Relaxed structures: Bi2Te3

In a sheet of Bi2Te3, every Te atom was replaced by S or Se. Each began in the structure of Bi2Te3, and the atoms and the in-plane lattice relaxed within its symmetry.

A sheet of Bi2Se3, relaxed in PBEsol (GPAW):
5
Lattice="4.1072 0 0 -2.0536 3.5569 0 0 0 20.027" pbc="T T F"
Se 2.054 1.186 6.521
Bi 0 2.371 8.089
Se 0 0 10.014
Bi 2.054 1.186 11.938
Se 0 2.371 13.506
